Relaxed structures: Ti4NbN5

A uniaxial stress strained Ti4NbN5 along [100]. Positive strain is tensile. Indices refer to the conventional cell of the ordered crystal (C2/m). On the cubic axes of the simpler crystal in which Ti and Nb aren't told apart, [100] is of the type <332>. The atoms and the rest of the lattice relaxed, so that the only stress is the imposed one.

Ti4NbN5 (C2/m), -2% uniaxial strain along [100], relaxed in PBE (VASP):
{"group": "C2/m", "cell": {"a": 9.862, "b": 3.048, "c": 7.431, "beta": 119.1}, "sites": [["N", "2a", 0, 0, 0], ["N", "4i", 0.1035, 0.5, 0.3944], ["N", "4i", 0.2029, 0, 0.8055], ["Nb", "2c", 0, 0, 0.5], ["Ti", "4i", 0.1006, 0.5, 0.9022], ["Ti", "4i", 0.2009, 0, 0.2989]]}

Ti4NbN5 (C2/m), -1% uniaxial strain along [100], relaxed in PBE (VASP):
{"group": "C2/m", "cell": {"a": 9.963, "b": 3.037, "c": 7.433, "beta": 119.35}, "sites": [["N", "2a", 0, 0, 0], ["N", "4i", 0.1037, 0.5, 0.3946], ["N", "4i", 0.203, 0, 0.8054], ["Nb", "2c", 0, 0, 0.5], ["Ti", "4i", 0.1005, 0.5, 0.9021], ["Ti", "4i", 0.2008, 0, 0.2988]]}

Ti4NbN5 (C2/m), +1% uniaxial strain along [100], relaxed in PBE (VASP):
{"group": "C2/m", "cell": {"a": 10.164, "b": 3.015, "c": 7.44, "beta": 119.87}, "sites": [["N", "2a", 0, 0, 0], ["N", "4i", 0.104, 0.5, 0.395], ["N", "4i", 0.2034, 0, 0.8053], ["Nb", "2c", 0, 0, 0.5], ["Ti", "4i", 0.1004, 0.5, 0.9014], ["Ti", "4i", 0.2008, 0, 0.2987]]}

Ti4NbN5 (C2/m), +2% uniaxial strain along [100], relaxed in PBE (VASP):
{"group": "C2/m", "cell": {"a": 10.265, "b": 3.005, "c": 7.446, "beta": 120.14}, "sites": [["N", "2a", 0, 0, 0], ["N", "4i", 0.1042, 0.5, 0.3953], ["N", "4i", 0.2036, 0, 0.8052], ["Nb", "2c", 0, 0, 0.5], ["Ti", "4i", 0.1002, 0.5, 0.901], ["Ti", "4i", 0.2008, 0, 0.2985]]}

Ti4NbN5 (C2/m), +2% uniaxial strain along [100], other dimensions held, relaxed in PBE (VASP):
{"group": "C2/m", "cell": {"a": 10.265, "b": 3.026, "c": 7.473, "beta": 120.1}, "sites": [["N", "2a", 0, 0, 0], ["N", "4i", 0.104, 0.5, 0.3954], ["N", "4i", 0.2035, 0, 0.8049], ["Nb", "2c", 0, 0, 0.5], ["Ti", "4i", 0.1005, 0.5, 0.9015], ["Ti", "4i", 0.2004, 0, 0.2985]]}
